Relaxed structures: InGaPSb

Hydrostatic pressure was applied to InGaPSb. The atoms and the lattice relaxed at each pressure.

InGaPSb (P3m1), at 1.5 GPa, relaxed in PBEsol (Quantum ESPRESSO):
{"group": "P3m1", "cell": {"a": 4.186, "c": 6.9}, "sites": [["Ga", "1a", 0, 0, 0.0212], ["In", "1b", "1/3", "2/3", 0.4801], ["P", "1a", 0, 0, 0.3619], ["Sb", "1b", "1/3", "2/3", 0.8847]]}

InGaPSb (P3m1), at 3 GPa, relaxed in PBEsol (Quantum ESPRESSO):
{"group": "P3m1", "cell": {"a": 4.154, "c": 6.852}, "sites": [["Ga", "1a", 0, 0, 0.0211], ["In", "1b", "1/3", "2/3", 0.4804], ["P", "1a", 0, 0, 0.362], ["Sb", "1b", "1/3", "2/3", 0.8845]]}

InGaPSb (P3m1), at 6 GPa, relaxed in PBEsol (Quantum ESPRESSO):
{"group": "P3m1", "cell": {"a": 4.1, "c": 6.772}, "sites": [["Ga", "1a", 0, 0, 0.0213], ["In", "1b", "1/3", "2/3", 0.4807], ["P", "1a", 0, 0, 0.3622], ["Sb", "1b", "1/3", "2/3", 0.8838]]}
